Crystal record: ReMoB2 (I-4m2)

ReMoB2 was modelled from MoB (I41/amd) by making a 1 + 1 superlattice of Mo and Re (110) planes.

r2SCAN: meta-GGA DFT (our DFT code), gave the structure
HSE06: hybrid DFT (our DFT code), at the r2SCAN geometry
MACE-MPA-0: machine-learned potential, relaxed for itself
AM05: plane-wave DFT (VASP), at the r2SCAN geometry

Computing times, on virtual CPUs of a shared AMD EPYC server
Method | k-points | One run
r2SCAN (our DFT code) | 13×13×13 | 3.3 min on 1 CPU
r2SCAN (VASP) | 13×13×13 | not given
AM05 (VASP) | 13×13×13 | not given
rSCAN (VASP) | 13×13×13 | not given
HSE06 (our DFT code) | 12×12×12 | 4.1 min on 16 CPUs
MACE-MPA-0 | n/a | under 1 s on 1 CPU
PBEsol+DMFT (w2dynamics) | 12×12×12 | not given
One run is the wall time to compute the 8-atom cell from scratch, at fixed geometry with those k-points, plus any analysis of its bands, orbitals and charges, which differs between methods. DMFT's k-points and times are for primitive cells, which can have fewer atoms, and one run covers its bands and all the iterations of its loop.

HSE06 tends to make a metal's bands too wide and its moments too large, so a GGA is often nearer to measurement. The density of states is a broadened average over interpolated bands, and can be 20% or more from the value at the Fermi level itself.

Formation energy (eV/atom): r2SCAN gives −0.306, MACE-MPA-0 gives −0.336
Volume per atom (Å³): r2SCAN gives 10.14, MACE-MPA-0 gives 10.21
Bulk modulus (GPa): MACE-MPA-0 gives 407
Density of states within 0.4 eV of E_F (states/eV per atom): r2SCAN gives 0.42, HSE06 gives 0.34, AM05 gives 0.46

It has no band gap in r2SCAN, and the states at the Fermi level are mainly Re d and Mo d. It has none in HSE06 either. Dynamical mean-field theory (PBEsol+DMFT in w2dynamics; U = 3.2 eV and J = 0.53 eV on Mo d) describes the paramagnet at 600 K. Such results depend on U and J. The paramagnet is a Fermi liquid. It has a mass enhancement of 1.0 and no large unscreened d moment.

At 0 K, MACE-MPA-0 finds it unstable, with imaginary vibration in a supercell of 32 atoms (down to 32i cm⁻¹).

The crystal is tetragonal, I-4m2 (No. 119), with a = 3.093 Å, c = 16.957 Å. Its sites are B 4e (0, 0, 0.1574), 4f (0, 1/2, 0.0949); Re 4e (0, 0, 0.3071); Mo 4f (1/2, 0, 0.0517).